Relaxed structures: TaSiC2

The Si and Ta atoms of TaSiC2 were arranged in different patterns on the sites that they share. All patterns used one cell of 16 atoms with 8 of these sites, and the atoms and the lattice relaxed.

TaSiC2 (P3m1), P3m1 order with 25% unlike pairs, relaxed in PBE (VASP):
{"group": "P3m1", "cell": {"a": 3.236, "c": 10.96}, "sites": [["C", "1a", 0, 0, 0.7751], ["C", "1b", "1/3", "2/3", 0.0008], ["C", "1b", "1/3", "2/3", 0.5032], ["C", "1c", "2/3", "1/3", 0.2289], ["Si", "1a", 0, 0, 0.9472], ["Si", "1b", "1/3", "2/3", 0.1777], ["Ta", "1b", "1/3", "2/3", 0.6923], ["Ta", "1c", "2/3", "1/3", 0.4268]]}

TaSiC2 (P63mc), P3m1 order with 50% unlike pairs, relaxed in PBE (VASP):
{"group": "P6_3mc", "cell": {"a": 3.224, "c": 11.071}, "sites": [["C", "2a", 0, 0, 0.4868], ["C", "2b", "1/3", "2/3", 0.2633], ["Si", "2b", "1/3", "2/3", 0.441], ["Ta", "2a", 0, 0, 0.185]]}

TaSiC2 (P3m1), P3m1 order with 38% unlike pairs, relaxed in PBE (VASP):
{"group": "P3m1", "cell": {"a": 3.217, "c": 22.145}, "sites": [["C", "1a", 0, 0, 0.3739], ["C", "1a", 0, 0, 0.8721], ["C", "1b", "1/3", "2/3", 0.0095], ["C", "1b", "1/3", "2/3", 0.2612], ["C", "1b", "1/3", "2/3", 0.4864], ["C", "1b", "1/3", "2/3", 0.759], ["C", "1c", "2/3", "1/3", 0.1225], ["C", "1c", "2/3", "1/3", 0.6221], ["Si", "1a", 0, 0, 0.4618], ["Si", "1b", "1/3", "2/3", 0.0971], ["Si", "1b", "1/3", "2/3", 0.3481], ["Si", "1b", "1/3", "2/3", 0.8462], ["Ta", "1a", 0, 0, 0.9699], ["Ta", "1b", "1/3", "2/3", 0.585], ["Ta", "1c", "2/3", "1/3", 0.2204], ["Ta", "1c", "2/3", "1/3", 0.7169]]}

TaSiC2 (P3m1), P3m1 order with 12% unlike pairs, relaxed in PBE (VASP):
{"group": "P3m1", "cell": {"a": 3.231, "c": 21.895}, "sites": [["C", "1a", 0, 0, 0.3658], ["C", "1a", 0, 0, 0.8854], ["C", "1b", "1/3", "2/3", 0.0227], ["C", "1b", "1/3", "2/3", 0.2516], ["C", "1b", "1/3", "2/3", 0.4798], ["C", "1b", "1/3", "2/3", 0.7511], ["C", "1c", "2/3", "1/3", 0.1366], ["C", "1c", "2/3", "1/3", 0.6148], ["Si", "1a", 0, 0, 0.4541], ["Si", "1b", "1/3", "2/3", 0.1097], ["Si", "1b", "1/3", "2/3", 0.3393], ["Si", "1c", "2/3", "1/3", 0.2244], ["Ta", "1a", 0, 0, 0.9797], ["Ta", "1b", "1/3", "2/3", 0.579], ["Ta", "1b", "1/3", "2/3", 0.8468], ["Ta", "1c", "2/3", "1/3", 0.7113]]}
